Relaxed structures: Sc3InN4

Hydrostatic pressure was applied to Sc3InN4. The atoms and the lattice relaxed at each pressure.

Sc3InN4 (I4/mmm), relaxed in r2SCAN (VASP):
{"group": "I4/mmm", "cell": {"a": 4.547, "c": 9.123}, "sites": [["In", "2a", 0, 0, 0], ["N", "4c", 0, 0.5, 0], ["N", "4e", 0, 0, 0.2585], ["Sc", "2b", 0, 0, 0.5], ["Sc", "4d", 0, 0.5, 0.25]]}

Sc3InN4 (I4/mmm), at 1.5 GPa, relaxed in r2SCAN (VASP):
{"group": "I4/mmm", "cell": {"a": 4.536, "c": 9.101}, "sites": [["In", "2a", 0, 0, 0], ["N", "4c", 0, 0.5, 0], ["N", "4e", 0, 0, 0.2585], ["Sc", "2b", 0, 0, 0.5], ["Sc", "4d", 0, 0.5, 0.25]]}

Sc3InN4 (I4/mmm), at 1.5 GPa, relaxed in PBEsol (VASP):
{"group": "I4/mmm", "cell": {"a": 4.505, "c": 9.046}, "sites": [["In", "2a", 0, 0, 0], ["N", "4c", 0, 0.5, 0], ["N", "4e", 0, 0, 0.2595], ["Sc", "2b", 0, 0, 0.5], ["Sc", "4d", 0, 0.5, 0.25]]}

Sc3InN4 (I4/mmm), at 3 GPa, relaxed in r2SCAN (VASP):
{"group": "I4/mmm", "cell": {"a": 4.526, "c": 9.08}, "sites": [["In", "2a", 0, 0, 0], ["N", "4c", 0, 0.5, 0], ["N", "4e", 0, 0, 0.2584], ["Sc", "2b", 0, 0, 0.5], ["Sc", "4d", 0, 0.5, 0.25]]}

Sc3InN4 (I4/mmm), at 3 GPa, relaxed in PBEsol (VASP):
{"group": "I4/mmm", "cell": {"a": 4.495, "c": 9.025}, "sites": [["In", "2a", 0, 0, 0], ["N", "4c", 0, 0.5, 0], ["N", "4e", 0, 0, 0.2594], ["Sc", "2b", 0, 0, 0.5], ["Sc", "4d", 0, 0.5, 0.25]]}

Sc3InN4 (I4/mmm), at 4.5 GPa, relaxed in r2SCAN (VASP):
{"group": "I4/mmm", "cell": {"a": 4.516, "c": 9.059}, "sites": [["In", "2a", 0, 0, 0], ["N", "4c", 0, 0.5, 0], ["N", "4e", 0, 0, 0.2584], ["Sc", "2b", 0, 0, 0.5], ["Sc", "4d", 0, 0.5, 0.25]]}

Sc3InN4 (I4/mmm), at 4.5 GPa, relaxed in PBEsol (VASP):
{"group": "I4/mmm", "cell": {"a": 4.485, "c": 9.004}, "sites": [["In", "2a", 0, 0, 0], ["N", "4c", 0, 0.5, 0], ["N", "4e", 0, 0, 0.2594], ["Sc", "2b", 0, 0, 0.5], ["Sc", "4d", 0, 0.5, 0.25]]}
